Relaxed structures: CoNi3

Films of CoNi3 with (10-10) faces were cut to different thicknesses. Each has the bulk's composition, and bare surfaces. Indices refer to the conventional cell of the ordered crystal (R-3m). On the cubic axes of the simpler crystal in which Co and Ni aren't told apart, (10-10) is of the type {211}. The in-plane lattice was held at the bulk's, and all atoms relaxed.

CoNi3 (R-3m), spin-polarized, relaxed in r2SCAN:
{"group": "R-3m", "cell": {"a": 2.455, "c": 24.259}, "sites": [["Co", "3a", 0, 0, 0], ["Ni", "3b", 0, 0, 0.5], ["Ni", "6c", 0, 0, 0.2502]]}

The (10-10) surface of CoNi3 (R-3m), 4.2 Å film, spin-polarized, relaxed in r2SCAN:
24
Lattice="24.2594 0 0 0 2.4552 0 0 0 16.5295" pbc="T T F"
Ni 14.204 1.228 6.62
Ni 20.256 1.228 6.633
Ni 2.014 1.228 6.711
Co 8.137 1.228 6.662
Ni 3.997 0 7.223
Ni 10.116 0 7.194
Ni 22.223 0 7.235
Co 16.143 0 7.263
Ni 6.047 1.228 7.765
Ni 12.137 1.228 7.847
Ni 18.196 1.228 7.849
Co 24.235 1.228 7.847
Co 8.11 0 8.682
Ni 14.15 0 8.68
Ni 20.209 0 8.683
Ni 2.04 0 8.765
Ni 4.09 1.228 9.307
Ni 10.122 1.228 9.295
Co 16.203 1.228 9.267
Ni 22.23 1.228 9.335
Ni 6.072 0 9.818
Ni 12.09 0 9.896
Ni 18.142 0 9.91
Co 24.209 0 9.867

The (10-10) surface of CoNi3 (R-3m), 4.2 Å film, spin-polarized, relaxed in PBEsol:
24
Lattice="24.0545 0 0 0 2.4453 0 0 0 16.5295" pbc="T T F"
Ni 14.105 1.223 6.647
Ni 2.019 1.223 6.707
Co 8.066 1.223 6.688
Ni 20.108 1.223 6.694
Ni 3.993 0 7.234
Ni 10.02 0 7.222
Ni 22.077 0 7.24
Co 16.032 0 7.268
Co 0 1.223 7.84
Ni 6.01 1.223 7.757
Ni 12.039 1.223 7.796
Ni 18.038 1.223 7.823
Co 8.018 0 8.689
Ni 14.035 0 8.706
Ni 20.034 0 8.733
Ni 2.008 0 8.772
Ni 4.025 1.223 9.295
Ni 9.995 1.223 9.29
Co 16.04 1.223 9.261
Ni 22.052 1.223 9.308
Ni 5.999 0 9.823
Ni 11.965 0 9.835
Co 24.007 0 9.841
Ni 17.967 0 9.882

The (10-10) surface of CoNi3 (R-3m), 4.9 Å film, spin-polarized, relaxed in r2SCAN:
28
Lattice="24.2594 0 0 0 2.4552 0 0 0 17.2354" pbc="T T F"
Ni 2.074 1.228 6.627
Co 8.097 1.228 6.587
Ni 14.238 1.228 6.568
Ni 20.291 1.228 6.595
Ni 10.082 0 7.244
Ni 4.072 0 7.256
Co 16.168 0 7.334
Ni 22.249 0 7.293
Co 0.017 1.228 7.834
Ni 12.095 1.228 7.843
Ni 18.187 1.228 7.803
Ni 6.067 1.228 7.852
Co 8.086 0 8.618
Ni 14.115 0 8.582
Ni 20.216 0 8.618
Ni 2.058 0 8.654
Ni 4.078 1.228 9.392
Ni 10.106 1.228 9.383
Co 16.156 1.228 9.401
Ni 22.246 1.228 9.433
Co 0.005 0 9.901
Ni 18.183 0 9.943
Ni 6.091 0 9.992
Ni 12.101 0 9.98
Co 8.076 1.228 10.648
Ni 14.099 1.228 10.609
Ni 20.141 1.228 10.64
Ni 1.935 1.228 10.668

The (10-10) surface of CoNi3 (R-3m), 4.9 Å film, spin-polarized, relaxed in PBEsol:
28
Lattice="24.0545 0 0 0 2.4453 0 0 0 17.2354" pbc="T T F"
Ni 2.051 1.223 6.616
Co 8.066 1.223 6.606
Ni 14.124 1.223 6.579
Ni 20.13 1.223 6.6
Ni 4.029 0 7.302
Ni 10.009 0 7.274
Co 16.041 0 7.33
Ni 22.086 0 7.31
Ni 6.028 1.223 7.814
Ni 12.011 1.223 7.821
Ni 18.038 1.223 7.806
Co 0.015 1.223 7.853
Ni 2.02 0 8.644
Co 8.018 0 8.618
Ni 14.016 0 8.591
Ni 20.045 0 8.618
Ni 4.025 1.223 9.415
Ni 10.008 1.223 9.421
Co 16.022 1.223 9.383
Ni 22.053 1.223 9.429
Ni 12.008 0 9.934
Ni 18.005 0 9.925
Co 24.049 0 9.906
Ni 6.027 0 9.961
Co 7.97 1.223 10.63
Ni 13.985 1.223 10.619
Ni 19.961 1.223 10.635
Ni 1.912 1.223 10.657

The (10-10) surface of CoNi3 (R-3m), 5.6 Å film, spin-polarized, relaxed in r2SCAN:
32
Lattice="24.2594 0 0 0 2.4552 0 0 0 17.9413" pbc="T T F"
Co 8.108 1.228 6.63
Ni 14.206 1.228 6.58
Ni 20.247 1.228 6.569
Ni 2.054 1.228 6.654
Ni 4.046 0 7.244
Ni 10.117 0 7.238
Co 16.157 0 7.224
Ni 22.239 0 7.157
Ni 6.058 1.228 7.918
Ni 12.112 1.228 7.891
Ni 18.186 1.228 7.852
Co 24.229 1.228 7.867
Co 8.057 0 8.645
Ni 14.132 0 8.603
Ni 20.201 0 8.594
Ni 1.993 0 8.677
Ni 4.058 1.228 9.347
Ni 10.128 1.228 9.338
Co 16.203 1.228 9.296
Ni 22.266 1.228 9.264
Ni 12.148 0 10.05
Ni 18.201 0 10.023
Co 0.031 0 10.074
Ni 6.073 0 10.089
Co 8.102 1.228 10.717
Ni 14.142 1.228 10.703
Ni 20.213 1.228 10.697
Ni 2.02 1.228 10.784
Co 16.151 0 11.311
Ni 22.206 0 11.288
Ni 4.012 0 11.372
Ni 10.054 0 11.361

The (10-10) surface of CoNi3 (R-3m), 5.6 Å film, spin-polarized, relaxed in PBEsol:
32
Lattice="24.0545 0 0 0 2.4453 0 0 0 17.9413" pbc="T T F"
Ni 2.035 1.223 6.633
Co 8.046 1.223 6.626
Ni 14.087 1.223 6.592
Ni 20.105 1.223 6.615
Ni 4.025 0 7.233
Ni 10.011 0 7.224
Co 16.019 0 7.248
Ni 22.086 0 7.214
Co 0.006 1.223 7.914
Ni 6.027 1.223 7.888
Ni 12.021 1.223 7.893
Ni 18.018 1.223 7.864
Co 8.001 0 8.631
Ni 14.015 0 8.618
Ni 20.008 0 8.628
Ni 1.993 0 8.659
Ni 4.046 1.223 9.313
Ni 10.039 1.223 9.323
Co 16.053 1.223 9.31
Ni 22.061 1.223 9.282
Ni 12.033 0 10.048
Co 24.049 0 10.028
Ni 6.036 0 10.078
Ni 18.027 0 10.054
Ni 1.969 1.223 10.727
Co 8.036 1.223 10.694
Ni 14.043 1.223 10.718
Ni 20.03 1.223 10.708
Ni 3.95 0 11.326
Ni 9.968 0 11.349
Co 16.008 0 11.315
Ni 22.019 0 11.308

The (10-10) surface of CoNi3 (R-3m), 6.4 Å film, spin-polarized, relaxed in r2SCAN:
36
Lattice="24.2594 0 0 0 2.4552 0 0 0 18.6472" pbc="T T F"
Co 8.142 1.228 6.624
Ni 14.228 1.228 6.602
Ni 20.26 1.228 6.63
Ni 2.063 1.228 6.661
Ni 4.053 0 7.231
Ni 10.136 0 7.225
Ni 22.243 0 7.245
Co 16.177 0 7.262
Ni 6.064 1.228 7.827
Co 24.253 1.228 7.84
Ni 12.13 1.228 7.851
Ni 18.195 1.228 7.868
Co 8.075 0 8.64
Ni 14.146 0 8.642
Ni 2.003 0 8.688
Ni 20.208 0 8.664
Ni 4.043 1.228 9.324
Ni 10.098 1.228 9.315
Co 16.173 1.228 9.324
Ni 22.248 1.228 9.332
Co 0.012 0 10.008
Ni 6.083 0 9.959
Ni 12.137 0 9.983
Ni 18.2 0 10.006
Ni 2.022 1.228 10.82
Co 8.093 1.228 10.807
Ni 14.151 1.228 10.779
Ni 20.216 1.228 10.796
Ni 4.033 0 11.416
Ni 10.103 0 11.402
Co 16.168 0 11.385
Ni 22.21 0 11.422
Ni 6.024 1.228 11.986
Ni 12.086 1.228 12.017
Ni 18.118 1.228 12.045
Co 24.204 1.228 12.023

The (10-10) surface of CoNi3 (R-3m), 6.4 Å film, spin-polarized, relaxed in PBEsol:
36
Lattice="24.0545 0 0 0 2.4453 0 0 0 18.6472" pbc="T T F"
Co 8.068 1.223 6.632
Ni 14.106 1.223 6.614
Ni 20.108 1.223 6.645
Ni 2.035 1.223 6.661
Ni 10.03 0 7.222
Ni 4.018 0 7.253
Co 16.036 0 7.274
Ni 22.081 0 7.263
Ni 6.026 1.223 7.812
Ni 12.035 1.223 7.844
Ni 18.037 1.223 7.848
Co 0.004 1.223 7.869
Co 8.02 0 8.634
Ni 1.983 0 8.699
Ni 14.037 0 8.652
Ni 20.036 0 8.676
Ni 4.009 1.223 9.324
Ni 10.017 1.223 9.311
Co 16.036 1.223 9.324
Ni 22.056 1.223 9.336
Ni 6.035 0 9.949
Co -0.002 0 10.013
Ni 12.036 0 9.971
Ni 18.036 0 9.996
Ni 1.992 1.223 10.835
Co 8.014 1.223 10.778
Ni 14.035 1.223 10.799
Ni 20.037 1.223 10.804
Ni 4 0 11.395
Ni 9.992 0 11.384
Co 16.037 0 11.373
Ni 22.043 0 11.425
Ni 5.983 1.223 11.986
Ni 11.964 1.223 12.002
Ni 17.966 1.223 12.033
Co 24.004 1.223 12.015
